Relaxed structures: Sc2SnGeO7

In Sc2SnGeO7, every Ge atom was replaced by Si or Ti. Each began in the structure of Sc2SnGeO7, and the atoms and the lattice relaxed within its symmetry.

Sc2SnGeO7 (Cm), relaxed in r2SCAN:
{"group": "Cm", "cell": {"a": 6.559, "b": 8.836, "c": 5.178, "beta": 101.96}, "sites": [["Ge", "2a", 0.2731, 0.5, 0.5962], ["O", "2a", 0.0649, 0.5, 0.3095], ["O", "2a", 0.4053, 0, 0.7825], ["O", "2a", 0.4741, 0.5, 0.4321], ["O", "4b", 0.2429, 0.1859, 0.1953], ["O", "4b", 0.2702, 0.3362, 0.7876], ["Sc", "4b", 0.496, 0.1938, 0.0028], ["Sn", "2a", 0.2644, 0, 0.4084]]}

Sc2SnSiO7 (Cm), relaxed in r2SCAN:
{"group": "Cm", "cell": {"a": 6.482, "b": 8.741, "c": 5.106, "beta": 101.86}, "sites": [["O", "2a", 0.074, 0.5, 0.3271], ["O", "2a", 0.395, 0, 0.79], ["O", "2a", 0.474, 0.5, 0.453], ["O", "4b", 0.2441, 0.1871, 0.194], ["O", "4b", 0.271, 0.346, 0.7762], ["Sc", "4b", 0.4939, 0.1966, 0.9945], ["Si", "2a", 0.275, 0.5, 0.5916], ["Sn", "2a", 0.2641, 0, 0.4089]]}

Sc2TiSnO7 (Cm), relaxed in PBEsol:
{"group": "Cm", "cell": {"a": 6.448, "b": 8.988, "c": 5.28, "beta": 100.79}, "sites": [["O", "2a", 0.0622, 0.5, 0.2754], ["O", "2a", 0.4356, 0, 0.7477], ["O", "2a", 0.4874, 0.5, 0.501], ["O", "4b", 0.2327, 0.1836, 0.1894], ["O", "4b", 0.2722, 0.3286, 0.8012], ["Sc", "4b", 0.4986, 0.1892, 0.9958], ["Sn", "2a", 0.2596, 0, 0.3931], ["Ti", "2a", 0.2482, 0.5, 0.6101]]}

Sc2SnSiO7 (Cm), held on the lattice of Sc2SnGeO7, relaxed in r2SCAN:
{"group": "Cm", "cell": {"a": 6.559, "b": 8.836, "c": 5.178, "beta": 101.96}, "sites": [["O", "2a", 0.0751, 0.5, 0.3335], ["O", "2a", 0.3978, 0, 0.7871], ["O", "2a", 0.4766, 0.5, 0.4608], ["O", "4b", 0.2403, 0.1832, 0.1865], ["O", "4b", 0.2737, 0.347, 0.7778], ["Sc", "4b", 0.4909, 0.1965, 0.9934], ["Si", "2a", 0.2769, 0.5, 0.5945], ["Sn", "2a", 0.2637, 0, 0.4087]]}

Sc2SnSiO7 (Cm), held on the lattice of Sc2SnGeO7, relaxed in PBEsol:
{"group": "Cm", "cell": {"a": 6.547, "b": 8.821, "c": 5.169, "beta": 101.78}, "sites": [["O", "2a", 0.0748, 0.5, 0.3309], ["O", "2a", 0.4004, 0, 0.7882], ["O", "2a", 0.4757, 0.5, 0.4593], ["O", "4b", 0.2406, 0.1841, 0.1857], ["O", "4b", 0.2731, 0.3458, 0.7797], ["Sc", "4b", 0.4911, 0.1967, 0.9932], ["Si", "2a", 0.2756, 0.5, 0.5958], ["Sn", "2a", 0.2639, 0, 0.4087]]}
